Computed properties of HfPtSiP (P4/nmm)

HfPtSiP was derived from ZrPtSiP (P4/nmm; itself made from ZrCuSiAs by substitution) by replacing Zr by Hf.

How was it computed?
PBEsol: plane-wave DFT (VASP), gave the structure
MACE-MPA-0: machine-learned potential, relaxed for itself

Computing times, on virtual CPUs of a shared server
Method | k-points | One run
PBEsol (VASP) | 10×10×4 | not given
r2SCAN (GPAW) | 10×10×4 | 2 min on 8 CPUs
MACE-MPA-0 | n/a | under 1 s on 1 CPU
One run is the wall time to compute the 8-atom cell from scratch, at fixed geometry with those k-points, plus any analysis of its bands, orbitals and charges, which differs between methods.

A machine-learned potential finds that this structure, once disturbed, distorts and gains at least 89 meV per atom. The density of states is a broadened average over interpolated bands, and can be 20% or more from the value at the Fermi level itself. The formation energy's elemental references include orthorhombic P.

Where are the atoms?
The crystal is tetragonal, P4/nmm (No. 129, origin choice 1), with a = 3.696 Å, c = 9.161 Å. Its sites are Si 2a (0, 0, 0); P 2c (0, 1/2, 0.307); Hf 2c (1/2, 0, 0.230); Pt 2b (0, 0, 1/2).

What is known of its stability?
At 0 K, MACE-MPA-0 finds it unstable, with imaginary vibration at the zone centre (down to 86i cm⁻¹).

What does the calculation predict?
Formation energy (eV/atom): PBEsol gives −0.696, MACE-MPA-0 gives −0.633
Volume per atom (Å³): PBEsol gives 15.64, MACE-MPA-0 gives 16.17
Density of states at E_F (states/eV per atom): PBEsol gives 0.42

It has no band gap in PBEsol.